Relaxed structures: HfTi3N4

In HfTi3N4, every Ti atom was replaced by V, Zr or Nb. Each began in the structure of HfTi3N4, and the atoms and the lattice relaxed within its symmetry.

HfZr3N4 (R-3m), held on the lattice of HfTi3N4, relaxed in PBEsol (VASP):
{"group": "R-3m", "cell": {"a": 3.036, "c": 29.593}, "sites": [["Hf", "3a", 0, 0, 0], ["N", "6c", 0, 0, 0.1249], ["N", "6c", 0, 0, 0.3736], ["Zr", "3b", 0, 0, 0.5], ["Zr", "6c", 0, 0, 0.2503]]}
